Relaxed structures: InGaPSb

Shear strain was applied to InGaPSb between [0001] and [1-100]. The strain is the decrease of the right angle between them, in hundredths of a radian. Indices refer to the conventional cell of the ordered crystal (R3m). Only the atoms relaxed in the strained cells.

InGaPSb (R3m), +2.25% shear strain between [0001] and [1-100], relaxed in PBE (VASP):
{"group": "Cm", "cell": {"a": 7.424, "b": 4.286, "c": 7.507, "beta": 107.95}, "sites": [["Ga", "2a", 0.4915, 0.5, 0.9788], ["In", "2a", 0.0093, 0.5, 0.5281], ["P", "2a", 0.1283, 0.5, 0.8876], ["Sb", "2a", 0.1209, 0, 0.3555]]}

InGaPSb (R3m), +4.5% shear strain between [0001] and [1-100], relaxed in PBE (VASP):
{"group": "Cm", "cell": {"a": 7.426, "b": 4.286, "c": 7.455, "beta": 106.79}, "sites": [["Ga", "2a", 0.4899, 0.5, 0.9788], ["In", "2a", 0.0095, 0.5, 0.5282], ["P", "2a", 0.1273, 0.5, 0.8877], ["Sb", "2a", 0.1233, 0, 0.3552]]}

InGaPSb (R3m), +6.75% shear strain between [0001] and [1-100], relaxed in PBE (VASP):
{"group": "Cm", "cell": {"a": 7.428, "b": 4.286, "c": 7.404, "beta": 105.62}, "sites": [["Ga", "2a", 0.488, 0.5, 0.9789], ["In", "2a", 0.01, 0.5, 0.5284], ["P", "2a", 0.126, 0.5, 0.8879], ["Sb", "2a", 0.126, 0, 0.3547]]}
